Relaxed structures: MgCuP

Films of MgCuP with (001) faces were cut to different thicknesses. Each has the bulk's composition, and bare surfaces. Indices refer to the conventional cell of the ordered crystal (P4/nmm). The in-plane lattice was held at the bulk's, and all atoms relaxed.

MgCuP (P4/nmm), relaxed in HSE06:
{"group": "P4/nmm", "origin": 2, "cell": {"a": 3.837, "c": 6.17}, "sites": [["Cu", "2a", 0.25, 0.75, 0], ["Mg", "2c", 0.25, 0.25, 0.6659], ["P", "2c", 0.25, 0.25, 0.2493]]}

The (001) surface of MgCuP (P4/nmm), 6.1 Å film, relaxed in HSE06:
6
Lattice="3.8372 0 0 0 3.8372 0 0 0 17.0586" pbc="T T F"
Mg 0 1.919 6.587
P 1.919 0 6.883
Cu 0 0 8.529
Cu 1.919 1.919 8.529
P 0 1.919 10.175
Mg 1.919 0 10.472

The (001) surface of MgCuP (P4/nmm), 6.1 Å film, relaxed in PBEsol:
6
Lattice="3.8143 0 0 0 3.8143 0 0 0 17.0586" pbc="T T F"
Mg 0 1.907 6.601
P 1.907 0 6.934
Cu 0 0 8.529
Cu 1.907 1.907 8.529
P 0 1.907 10.124
Mg 1.907 0 10.457

The (001) surface of MgCuP (P4/nmm), 6.1 Å film, relaxed in r2SCAN:
6
Lattice="3.8276 0 0 0 3.8276 0 0 0 17.0586" pbc="T T F"
Mg 0 1.914 6.602
P 1.914 0 6.913
Cu 0 0 8.529
Cu 1.914 1.914 8.529
P 0 1.914 10.146
Mg 1.914 0 10.457

The (001) surface of MgCuP (P4/nmm), 12.2 Å film, relaxed in HSE06:
12
Lattice="3.8372 0 0 0 3.8372 0 0 0 23.1563" pbc="T T F"
Mg 0 1.919 6.551
P 1.919 0 6.848
Cu 0 0 8.528
Cu 1.919 1.919 8.528
P 0 1.919 10.034
Mg 1.919 0 10.552
Mg 0 1.919 12.604
P 1.919 0 13.123
Cu 0 0 14.628
Cu 1.919 1.919 14.628
P 0 1.919 16.308
Mg 1.919 0 16.605

The (001) surface of MgCuP (P4/nmm), 12.2 Å film, relaxed in PBEsol:
12
Lattice="3.8143 0 0 0 3.8143 0 0 0 23.1563" pbc="T T F"
Mg 0 1.907 6.602
P 1.907 0 6.934
Cu 0 0 8.565
Cu 1.907 1.907 8.565
P 0 1.907 10.027
Mg 1.907 0 10.558
Mg 0 1.907 12.598
P 1.907 0 13.129
Cu 0 0 14.591
Cu 1.907 1.907 14.591
P 0 1.907 16.222
Mg 1.907 0 16.554

The (001) surface of MgCuP (P4/nmm), 12.2 Å film, relaxed in r2SCAN:
12
Lattice="3.8276 0 0 0 3.8276 0 0 0 23.1563" pbc="T T F"
Mg 0 1.914 6.586
P 1.914 0 6.898
Cu 0 0 8.551
Cu 1.914 1.914 8.551
P 0 1.914 10.031
Mg 1.914 0 10.549
Mg 0 1.914 12.607
P 1.914 0 13.126
Cu 0 0 14.606
Cu 1.914 1.914 14.606
P 0 1.914 16.259
Mg 1.914 0 16.571

The (001) surface of MgCuP (P4/nmm), 18.3 Å film, relaxed in HSE06:
18
Lattice="3.8372 0 0 0 3.8372 0 0 0 29.2541" pbc="T T F"
Mg 0 1.919 6.515
P 1.919 0 6.812
Cu 0 0 8.493
Cu 1.919 1.919 8.493
P 0 1.919 9.998
Mg 1.919 0 10.518
Mg 0 1.919 12.567
P 1.919 0 13.09
Cu 0 0 14.627
Cu 1.919 1.919 14.627
P 0 1.919 16.165
Mg 1.919 0 16.687
Mg 0 1.919 18.736
P 1.919 0 19.256
Cu 0 0 20.761
Cu 1.919 1.919 20.761
P 0 1.919 22.442
Mg 1.919 0 22.739

The (001) surface of MgCuP (P4/nmm), 18.3 Å film, relaxed in PBEsol:
18
Lattice="3.8143 0 0 0 3.8143 0 0 0 29.2541" pbc="T T F"
Mg 0 1.907 6.602
P 1.907 0 6.935
Cu 0 0 8.566
Cu 1.907 1.907 8.566
P 0 1.907 10.028
Mg 1.907 0 10.56
Mg 0 1.907 12.599
P 1.907 0 13.132
Cu 0 0 14.627
Cu 1.907 1.907 14.627
P 0 1.907 16.122
Mg 1.907 0 16.655
Mg 0 1.907 18.694
P 1.907 0 19.226
Cu 0 0 20.688
Cu 1.907 1.907 20.688
P 0 1.907 22.319
Mg 1.907 0 22.652

The (001) surface of MgCuP (P4/nmm), 18.3 Å film, relaxed in r2SCAN:
18
Lattice="3.8276 0 0 0 3.8276 0 0 0 29.2541" pbc="T T F"
Mg 0 1.914 6.57
P 1.914 0 6.882
Cu 0 0 8.536
Cu 1.914 1.914 8.536
P 0 1.914 10.015
Mg 1.914 0 10.535
Mg 0 1.914 12.591
P 1.914 0 13.112
Cu 0 0 14.627
Cu 1.914 1.914 14.627
P 0 1.914 16.142
Mg 1.914 0 16.663
Mg 0 1.914 18.719
P 1.914 0 19.239
Cu 0 0 20.718
Cu 1.914 1.914 20.718
P 0 1.914 22.372
Mg 1.914 0 22.684
